Relaxed structures: HfZr4N5

Biaxial strain was applied to HfZr4N5 in the (110) plane. Positive strain is tensile. Indices refer to the conventional cell of the ordered crystal (I4/mmm). On the cubic axes of the simpler crystal in which Zr and Hf aren't told apart, (110) is of the type {100}. The atoms and the rest of the lattice relaxed, so that the only stress is the imposed one.

HfZr4N5 (I4/mmm), +0.75% biaxial strain in the (110) plane, relaxed in r2SCAN (VASP):
{"group": "Fmmm", "cell": {"a": 4.557, "b": 4.605, "c": 23.05}, "sites": [["Hf", "4a", 0, 0, 0], ["N", "4b", 0, 0, 0.5], ["N", "8i", 0, 0, 0.0976], ["N", "8i", 0, 0, 0.299], ["Zr", "8i", 0, 0, 0.1989], ["Zr", "8i", 0, 0, 0.3993]]}

HfZr4N5 (I4/mmm), +0.75% biaxial strain in the (110) plane, relaxed in PBEsol (VASP):
{"group": "Fmmm", "cell": {"a": 4.529, "b": 4.575, "c": 22.882}, "sites": [["Hf", "4a", 0, 0, 0], ["N", "4b", 0, 0, 0.5], ["N", "8i", 0, 0, 0.0982], ["N", "8i", 0, 0, 0.2994], ["Zr", "8i", 0, 0, 0.1993], ["Zr", "8i", 0, 0, 0.3996]]}

HfZr4N5 (I4/mmm), +1.5% biaxial strain in the (110) plane, relaxed in r2SCAN (VASP):
{"group": "Fmmm", "cell": {"a": 4.543, "b": 4.64, "c": 23.221}, "sites": [["Hf", "4a", 0, 0, 0], ["N", "4b", 0, 0, 0.5], ["N", "8i", 0, 0, 0.0974], ["N", "8i", 0, 0, 0.2989], ["Zr", "8i", 0, 0, 0.1988], ["Zr", "8i", 0, 0, 0.3992]]}

HfZr4N5 (I4/mmm), +1.5% biaxial strain in the (110) plane, relaxed in PBEsol (VASP):
{"group": "Fmmm", "cell": {"a": 4.516, "b": 4.609, "c": 23.052}, "sites": [["Hf", "4a", 0, 0, 0], ["N", "4b", 0, 0, 0.5], ["N", "8i", 0, 0, 0.0981], ["N", "8i", 0, 0, 0.2994], ["Zr", "8i", 0, 0, 0.1993], ["Zr", "8i", 0, 0, 0.3995]]}

HfZr4N5 (I4/mmm), +2.25% biaxial strain in the (110) plane, relaxed in r2SCAN (VASP):
{"group": "Fmmm", "cell": {"a": 4.53, "b": 4.674, "c": 23.393}, "sites": [["Hf", "4a", 0, 0, 0], ["N", "4b", 0, 0, 0.5], ["N", "8i", 0, 0, 0.0972], ["N", "8i", 0, 0, 0.2988], ["Zr", "8i", 0, 0, 0.1987], ["Zr", "8i", 0, 0, 0.3991]]}

HfZr4N5 (I4/mmm), +2.25% biaxial strain in the (110) plane, relaxed in PBEsol (VASP):
{"group": "Fmmm", "cell": {"a": 4.504, "b": 4.643, "c": 23.222}, "sites": [["Hf", "4a", 0, 0, 0], ["N", "4b", 0, 0, 0.5], ["N", "8i", 0, 0, 0.098], ["N", "8i", 0, 0, 0.2993], ["Zr", "8i", 0, 0, 0.1992], ["Zr", "8i", 0, 0, 0.3995]]}

HfZr4N5 (I4/mmm), +2.25% biaxial strain in the (110) plane, other dimensions held, relaxed in r2SCAN (VASP):
{"group": "Fmmm", "cell": {"a": 4.571, "b": 4.674, "c": 23.393}, "sites": [["Hf", "4a", 0, 0, 0], ["N", "4b", 0, 0, 0.5], ["N", "8i", 0, 0, 0.0972], ["N", "8i", 0, 0, 0.2989], ["Zr", "8i", 0, 0, 0.1988], ["Zr", "8i", 0, 0, 0.3991]]}

HfZr4N5 (I4/mmm), +2.25% biaxial strain in the (110) plane, other dimensions held, relaxed in PBEsol (VASP):
{"group": "Fmmm", "cell": {"a": 4.541, "b": 4.643, "c": 23.222}, "sites": [["Hf", "4a", 0, 0, 0], ["N", "4b", 0, 0, 0.5], ["N", "8i", 0, 0, 0.098], ["N", "8i", 0, 0, 0.2994], ["Zr", "8i", 0, 0, 0.1993], ["Zr", "8i", 0, 0, 0.3995]]}
